Relaxed structures: Si

Shear strain was applied to pure Si between [0001] and [1-100]. The strain is the decrease of the right angle between them, in hundredths of a radian. Only the atoms relaxed in the strained cells.

Si (P63/mmc), relaxed in MS0 (VASP):
{"group": "P6_3/mmc", "cell": {"a": 3.834, "c": 6.333}, "sites": [["Si", "4f", "1/3", "2/3", 0.0629]]}

Si (P63/mmc), +0.75% shear strain between [0001] and [1-100], relaxed in HSE06 (our DFT code):
{"group": "C2/m", "cell": {"a": 6.634, "b": 3.83, "c": 6.331, "beta": 90.43}, "sites": [["Si", "4i", 0.1664, 0.5, 0.4371], ["Si", "4i", 0.1669, 0.5, 0.0629]]}

Si (P63/mmc), +0.75% shear strain between [0001] and [1-100], relaxed in PBEsol (GPAW):
{"group": "C2/m", "cell": {"a": 6.633, "b": 3.83, "c": 6.332, "beta": 90.43}, "sites": [["Si", "4i", 0.1664, 0.5, 0.437], ["Si", "4i", 0.167, 0.5, 0.063]]}

Si (P63/mmc), +0.75% shear strain between [0001] and [1-100], relaxed in r2SCAN (our DFT code):
{"group": "C2/m", "cell": {"a": 6.638, "b": 3.832, "c": 6.342, "beta": 90.43}, "sites": [["Si", "4i", 0.1664, 0.5, 0.4369], ["Si", "4i", 0.1669, 0.5, 0.0631]]}

Si (P63/mmc), +0.75% shear strain between [0001] and [1-100], relaxed in LDA (ABINIT):
{"group": "C2/m", "cell": {"a": 6.576, "b": 3.797, "c": 6.28, "beta": 90.43}, "sites": [["Si", "4i", 0.1664, 0.5, 0.437], ["Si", "4i", 0.167, 0.5, 0.063]]}

Si (P63/mmc), +0.75% shear strain between [0001] and [1-100], relaxed in MS0 (VASP):
{"group": "C2/m", "cell": {"a": 6.641, "b": 3.834, "c": 6.333, "beta": 90.43}, "sites": [["Si", "4i", 0.1664, 0.5, 0.4371], ["Si", "4i", 0.1669, 0.5, 0.0629]]}

Si (P63/mmc), +1.5% shear strain between [0001] and [1-100], relaxed in HSE06 (our DFT code):
{"group": "C2/m", "cell": {"a": 6.635, "b": 3.83, "c": 6.331, "beta": 90.86}, "sites": [["Si", "4i", 0.1661, 0.5, 0.4371], ["Si", "4i", 0.1672, 0.5, 0.0629]]}

Si (P63/mmc), +1.5% shear strain between [0001] and [1-100], relaxed in PBEsol (GPAW):
{"group": "C2/m", "cell": {"a": 6.634, "b": 3.83, "c": 6.332, "beta": 90.86}, "sites": [["Si", "4i", 0.1661, 0.5, 0.437], ["Si", "4i", 0.1673, 0.5, 0.063]]}

Si (P63/mmc), +1.5% shear strain between [0001] and [1-100], relaxed in r2SCAN (our DFT code):
{"group": "C2/m", "cell": {"a": 6.638, "b": 3.832, "c": 6.342, "beta": 90.86}, "sites": [["Si", "4i", 0.1661, 0.5, 0.4369], ["Si", "4i", 0.1672, 0.5, 0.0631]]}

Si (P63/mmc), +1.5% shear strain between [0001] and [1-100], relaxed in LDA (ABINIT):
{"group": "C2/m", "cell": {"a": 6.576, "b": 3.797, "c": 6.28, "beta": 90.86}, "sites": [["Si", "4i", 0.1661, 0.5, 0.437], ["Si", "4i", 0.1673, 0.5, 0.063]]}

Si (P63/mmc), +1.5% shear strain between [0001] and [1-100], relaxed in MS0 (VASP):
{"group": "C2/m", "cell": {"a": 6.641, "b": 3.834, "c": 6.333, "beta": 90.86}, "sites": [["Si", "4i", 0.1662, 0.5, 0.4371], ["Si", "4i", 0.1672, 0.5, 0.0629]]}

Si (P63/mmc), +2.25% shear strain between [0001] and [1-100], relaxed in HSE06 (our DFT code):
{"group": "C2/m", "cell": {"a": 6.635, "b": 3.83, "c": 6.331, "beta": 91.29}, "sites": [["Si", "4i", 0.1659, 0.5, 0.437], ["Si", "4i", 0.1675, 0.5, 0.063]]}

Si (P63/mmc), +2.25% shear strain between [0001] and [1-100], relaxed in PBEsol (GPAW):
{"group": "C2/m", "cell": {"a": 6.634, "b": 3.83, "c": 6.333, "beta": 91.29}, "sites": [["Si", "4i", 0.1658, 0.5, 0.437], ["Si", "4i", 0.1676, 0.5, 0.063]]}

Si (P63/mmc), +2.25% shear strain between [0001] and [1-100], relaxed in r2SCAN (our DFT code):
{"group": "C2/m", "cell": {"a": 6.638, "b": 3.832, "c": 6.342, "beta": 91.29}, "sites": [["Si", "4i", 0.1659, 0.5, 0.4369], ["Si", "4i", 0.1675, 0.5, 0.0631]]}

Si (P63/mmc), +2.25% shear strain between [0001] and [1-100], relaxed in LDA (ABINIT):
{"group": "C2/m", "cell": {"a": 6.577, "b": 3.797, "c": 6.281, "beta": 91.29}, "sites": [["Si", "4i", 0.1658, 0.5, 0.4369], ["Si", "4i", 0.1676, 0.5, 0.063]]}

Si (P63/mmc), +2.25% shear strain between [0001] and [1-100], relaxed in MS0 (VASP):
{"group": "C2/m", "cell": {"a": 6.641, "b": 3.834, "c": 6.333, "beta": 91.29}, "sites": [["Si", "4i", 0.1659, 0.5, 0.4371], ["Si", "4i", 0.1674, 0.5, 0.0629]]}
